Crystal record: Ba2InSbTe5 (Cmc21)

Ba2InSbTe5 was derived from Ba2InSbSe5 (Cmc21) by replacing Se by Te.

Method
We optimised the atoms and lattice with plane-wave PBEsol in Quantum ESPRESSO, keeping the symmetry. We then ran the hybrid HSE06@PBE (GPAW) on the result.

Computing times, on virtual CPUs of a shared server
Method | k-points | One run
PBEsol (Quantum ESPRESSO) | 5×5×2 | not given
r2SCAN (GPAW) | 5×5×2 | 45 min on 8 CPUs
HSE06@PBE (GPAW) | 3×3×1 | 4.9 min on 6 CPUs
One run is the wall time to compute the 18-atom cell from scratch, at fixed geometry with those k-points, plus any analysis of its bands, orbitals and charges, which differs between methods.

The HSE06@PBE k-mesh misses a band edge, which was reached by a step of 0.12 eV along the PBEsol bands. Spin-orbit coupling is left out of the properties listed below, though the crystal holds Te.

Structure
The crystal is orthorhombic (Cmc21). Its primitive cell in POSCAR format:
Ba2InSbTe5
1.0
0 4.5533 0
0 2.2767 10.1323
13.7145 0 0
Te In Sb Ba
10 2 2 4
Direct
0.9504 0.0992 0.5648
0.0496 0.9008 0.0648
0.718 0.564 0.1677
0.282 0.436 0.6677
0.6947 0.6106 0.8626
0.3053 0.3894 0.3626
0.6445 0.7109 0.5018
0.3555 0.2891 0.0018
0.4961 0.0078 0.7708
0.5039 0.9922 0.2708
0.5649 0.8702 0.945
0.4351 0.1298 0.445
0.7856 0.4288 0.5221
0.2144 0.5712 0.0221
0.8869 0.2262 0.1878
0.1131 0.7738 0.6878
0.8718 0.2563 0.8121
0.1282 0.7437 0.3121

Stability
At 0 K, the machine-learned potential MACE-MPA-0 finds no imaginary vibration in a supercell of 36 atoms.

Properties
Property | PBEsol | HSE06@PBE
Band gap (eV) | 0.54 | 1.05
Formation energy (eV/atom) | −0.926 | n/a
Volume per atom (Å³) | 35.15 | n/a

In PBEsol the gap is indirect; the valence edge is mainly Te p; the conduction edge is mainly In s and Te p.

Experiment
A sample of this composition has been made, with a cell that fits Pnma (Hao et al., 2013).